Relaxed structures: TiAl3

In TiAl3, every Ti atom was replaced by Ni or Ta. Each began in the structure of TiAl3, and the atoms and the lattice relaxed within its symmetry.

TiAl3 (Imm2), relaxed in PBE (VASP):
{"group": "Imm2", "cell": {"a": 2.891, "b": 9.222, "c": 4.863}, "sites": [["Al", "2a", 0, 0, 0.6708], ["Al", "4d", 0, 0.2474, 0.333], ["Ti", "2b", 0, 0.5, 0.6632]]}

TiAl3 (Imm2), relaxed in BLYP (SIESTA):
{"group": "Imm2", "cell": {"a": 2.944, "b": 9.367, "c": 4.941}, "sites": [["Al", "2a", 0, 0, 0.6712], ["Al", "4d", 0, 0.2464, 0.3346], ["Ti", "2b", 0, 0.5, 0.6595]]}

NiAl3 (Imm2), unstable to distortion according to a learned potential, relaxed in PBE (VASP):
{"group": "Imm2", "cell": {"a": 3.056, "b": 8.098, "c": 4.744}, "sites": [["Al", "2a", 0, 0, 0.7333], ["Al", "4d", 0, 0.2218, 0.3181], ["Ni", "2b", 0, 0.5, 0.6306]]}

TaAl3 (Imm2), relaxed in PBE (VASP):
{"group": "Imm2", "cell": {"a": 2.913, "b": 9.2, "c": 4.9}, "sites": [["Al", "2a", 0, 0, 0.3294], ["Al", "4d", 0, 0.2477, 0.667], ["Ta", "2b", 0, 0.5, 0.3365]]}

TaAl3 (Imm2), relaxed in BLYP (SIESTA):
{"group": "Imm2", "cell": {"a": 2.961, "b": 9.327, "c": 4.979}, "sites": [["Al", "2a", 0, 0, 0.6707], ["Al", "4d", 0, 0.2464, 0.3345], ["Ta", "2b", 0, 0.5, 0.6603]]}

NiAl3 (Imm2), held on the lattice of TiAl3, relaxed in PBE (VASP):
{"group": "Imm2", "cell": {"a": 2.89, "b": 9.222, "c": 4.864}, "sites": [["Al", "2a", 0, 0, 0.7312], ["Al", "4d", 0, 0.2165, 0.3059], ["Ni", "2b", 0, 0.5, 0.657]]}

NiAl3 (Imm2), held on the lattice of TiAl3, relaxed in BLYP (SIESTA):
{"group": "Imm2", "cell": {"a": 2.944, "b": 9.367, "c": 4.94}, "sites": [["Al", "2a", 0, 0, 0.746], ["Al", "4d", 0, 0.206, 0.3038], ["Ni", "2b", 0, 0.5, 0.6465]]}
